Relaxed structures: Mo4AlGeC2

One point defect at a time was put into Mo4AlGeC2: Mo vacancy (site 1 of 2); N interstitial. The perfect cell has 32 atoms. Its lattice was held, and the atoms relaxed.

A neutral Mo vacancy (site 1 of 2) in Mo4AlGeC2 (P-6m2), 32-atom cell, relaxed in r2SCAN (VASP):
{"group": "P3m1", "cell": {"a": 6.149, "c": 12.998}, "sites": [["Al", "1b", "1/3", "2/3", 0.0005], ["Al", "3d", 0.3314, 0.1657, 0.0003], ["C", "1c", "2/3", "1/3", 0.2557], ["C", "1c", "2/3", "1/3", 0.7467], ["C", "3d", 0.1679, 0.3358, 0.7445], ["C", "3d", 0.1715, 0.343, 0.2587], ["Ge", "1a", 0, 0, 0.4983], ["Ge", "3d", 0.0041, 0.502, 0.4985], ["Mo", "1a", 0, 0, 0.1665], ["Mo", "1a", 0, 0, 0.8316], ["Mo", "1b", "1/3", "2/3", 0.6501], ["Mo", "3d", 0.0021, 0.5011, 0.834], ["Mo", "3d", 0.011, 0.5055, 0.1687], ["Mo", "3d", 0.3212, 0.1606, 0.3413], ["Mo", "3d", 0.3363, 0.1681, 0.6559]]}

A neutral Mo vacancy (site 1 of 2) in Mo4AlGeC2 (P-6m2), 32-atom cell, relaxed in PBEsol (VASP):
{"group": "P3m1", "cell": {"a": 6.102, "c": 12.976}, "sites": [["Al", "1b", "1/3", "2/3", 0.0006], ["Al", "3d", 0.331, 0.1655, 0.0004], ["C", "1c", "2/3", "1/3", 0.2549], ["C", "1c", "2/3", "1/3", 0.7466], ["C", "3d", 0.1678, 0.3357, 0.7445], ["C", "3d", 0.1723, 0.3445, 0.259], ["Ge", "1a", 0, 0, 0.4983], ["Ge", "3d", 0.005, 0.5025, 0.4977], ["Mo", "1a", 0, 0, 0.1674], ["Mo", "1a", 0, 0, 0.8318], ["Mo", "1b", "1/3", "2/3", 0.651], ["Mo", "3d", 0.0017, 0.5008, 0.834], ["Mo", "3d", 0.0105, 0.5053, 0.1687], ["Mo", "3d", 0.323, 0.1615, 0.3411], ["Mo", "3d", 0.3356, 0.1678, 0.6561]]}

A neutral N interstitial in Mo4AlGeC2 (P-6m2), 32-atom cell, relaxed in r2SCAN (VASP):
{"group": "P-6m2", "cell": {"a": 6.149, "c": 12.998}, "sites": [["Al", "1a", 0, 0, 0], ["Al", "3j", 0.0221, 0.511, 0], ["C", "2h", "1/3", "2/3", 0.2556], ["C", "6n", 0.3382, 0.1691, 0.2551], ["Ge", "1f", "2/3", "1/3", 0.5], ["Ge", "3k", 0.1655, 0.331, 0.5], ["Mo", "2g", 0, 0, 0.3441], ["Mo", "2i", "2/3", "1/3", 0.1655], ["Mo", "6n", 0.166, 0.332, 0.1683], ["Mo", "6n", 0.5007, 0.0014, 0.3464], ["N", "1e", "2/3", "1/3", 0]]}

A neutral N interstitial in Mo4AlGeC2 (P-6m2), 32-atom cell, relaxed in PBEsol (VASP):
{"group": "P-6m2", "cell": {"a": 6.102, "c": 12.976}, "sites": [["Al", "1a", 0, 0, 0], ["Al", "3j", 0.0242, 0.5121, 0], ["C", "2h", "1/3", "2/3", 0.2555], ["C", "6n", 0.3382, 0.1691, 0.2545], ["Ge", "1f", "2/3", "1/3", 0.5], ["Ge", "3k", 0.1655, 0.3311, 0.5], ["Mo", "2g", 0, 0, 0.3432], ["Mo", "2i", "2/3", "1/3", 0.1645], ["Mo", "6n", 0.1661, 0.3321, 0.168], ["Mo", "6n", 0.5008, 0.0015, 0.3455], ["N", "1e", "2/3", "1/3", 0]]}
